Relaxed structures: InBPSb

One point defect at a time was put into InBPSb: B vacancy; P vacancy; In vacancy. The perfect cell has 28 atoms. Its lattice was held, and the atoms relaxed.

InBPSb (R3m), relaxed in r2SCAN (VASP):
{"group": "R3m", "cell": {"a": 3.929, "c": 19.676}, "sites": [["B", "3a", 0, 0, 0.0092], ["In", "3a", 0, 0, 0.4946], ["P", "3a", 0, 0, 0.1085], ["Sb", "3a", 0, 0, 0.6378]]}

A neutral B vacancy in InBPSb (R3m), 28-atom cell, relaxed in r2SCAN (VASP):
{"group": "R3", "cell": {"a": 10.396, "c": 19.676}, "sites": [["B", "9b", 0.0429, 0.808, 0.6566], ["B", "9b", 0.1444, 0.4304, 0.9882], ["In", "3a", 0, 0, 0.5037], ["In", "9b", 0.0506, 0.8076, 0.1696], ["In", "9b", 0.1564, 0.4457, 0.5079], ["P", "3a", 0, 0, 0.9155], ["P", "9b", 0.0511, 0.8122, 0.5585], ["P", "9b", 0.1435, 0.4278, 0.8898], ["Sb", "3a", 0, 0, 0.3605], ["Sb", "9b", 0.0491, 0.8026, 0.0266], ["Sb", "9b", 0.1415, 0.4288, 0.3626]]}

A neutral B vacancy in InBPSb (R3m), 28-atom cell, relaxed in PBE (VASP):
{"group": "R3", "cell": {"a": 10.46, "c": 19.813}, "sites": [["B", "9b", 0.0471, 0.236, 0.6792], ["B", "9b", 0.1421, 0.7097, 0.0111], ["In", "3a", 0, 0, 0.4972], ["In", "9b", 0.0421, 0.212, 0.1584], ["In", "9b", 0.142, 0.7191, 0.4971], ["P", "3a", 0, 0, 0.0708], ["P", "9b", 0.0511, 0.2413, 0.7771], ["P", "9b", 0.1462, 0.7199, 0.1087], ["Sb", "3a", 0, 0, 0.6409], ["Sb", "9b", 0.0459, 0.2374, 0.3049], ["Sb", "9b", 0.1342, 0.7162, 0.6408]]}

A neutral P vacancy in InBPSb (R3m), 28-atom cell, spin-polarized, relaxed in r2SCAN (VASP):
{"group": "R3", "cell": {"a": 10.396, "c": 19.676}, "sites": [["B", "3a", 0, 0, 0.5712], ["B", "9b", 0.0502, 0.8118, 0.2272], ["B", "9b", 0.1426, 0.4255, 0.5608], ["In", "3a", 0, 0, 0.0755], ["In", "9b", 0.0599, 0.8144, 0.7445], ["In", "9b", 0.178, 0.4744, 0.0798], ["P", "9b", 0.0612, 0.8123, 0.1283], ["P", "9b", 0.1429, 0.4156, 0.4616], ["Sb", "3a", 0, 0, 0.9308], ["Sb", "9b", 0.0464, 0.8096, 0.6005], ["Sb", "9b", 0.1444, 0.429, 0.9336]]}

A neutral P vacancy in InBPSb (R3m), 28-atom cell, spin-polarized, relaxed in PBE (VASP):
{"group": "R3", "cell": {"a": 10.46, "c": 19.813}, "sites": [["B", "3a", 0, 0, 0.4308], ["B", "9b", 0.0504, 0.2411, 0.1059], ["B", "9b", 0.1453, 0.7167, 0.4394], ["In", "3a", 0, 0, 0.9245], ["In", "9b", 0.0368, 0.1919, 0.5863], ["In", "9b", 0.1477, 0.7266, 0.9223], ["P", "9b", 0.0606, 0.2507, 0.2045], ["P", "9b", 0.1459, 0.7278, 0.5378], ["Sb", "3a", 0, 0, 0.0695], ["Sb", "9b", 0.0488, 0.2376, 0.7333], ["Sb", "9b", 0.1433, 0.7128, 0.0668]]}

A neutral In vacancy in InBPSb (R3m), 28-atom cell, relaxed in r2SCAN (VASP):
{"group": "R3", "cell": {"a": 10.396, "c": 19.676}, "sites": [["B", "3a", 0, 0, 0.8461], ["B", "9b", 0.0459, 0.8124, 0.5115], ["B", "9b", 0.1496, 0.4347, 0.8461], ["In", "9b", 0.0575, 0.806, 0.0297], ["In", "9b", 0.1426, 0.4152, 0.3646], ["P", "3a", 0, 0, 0.7479], ["P", "9b", 0.039, 0.8364, 0.4154], ["P", "9b", 0.1475, 0.4265, 0.7482], ["Sb", "3a", 0, 0, 0.2304], ["Sb", "9b", 0.048, 0.8077, 0.8851], ["Sb", "9b", 0.1407, 0.4254, 0.2204]]}

A neutral In vacancy in InBPSb (R3m), 28-atom cell, relaxed in PBE (VASP):
{"group": "R3", "cell": {"a": 10.46, "c": 19.813}, "sites": [["B", "3a", 0, 0, 0.1538], ["B", "9b", 0.048, 0.232, 0.8206], ["B", "9b", 0.1456, 0.7125, 0.1554], ["In", "9b", 0.0621, 0.2524, 0.3019], ["In", "9b", 0.1381, 0.724, 0.6369], ["P", "3a", 0, 0, 0.2515], ["P", "9b", 0.0541, 0.2402, 0.918], ["P", "9b", 0.1728, 0.7049, 0.2509], ["Sb", "3a", 0, 0, 0.77], ["Sb", "9b", 0.0487, 0.2412, 0.4466], ["Sb", "9b", 0.1406, 0.7144, 0.7821]]}
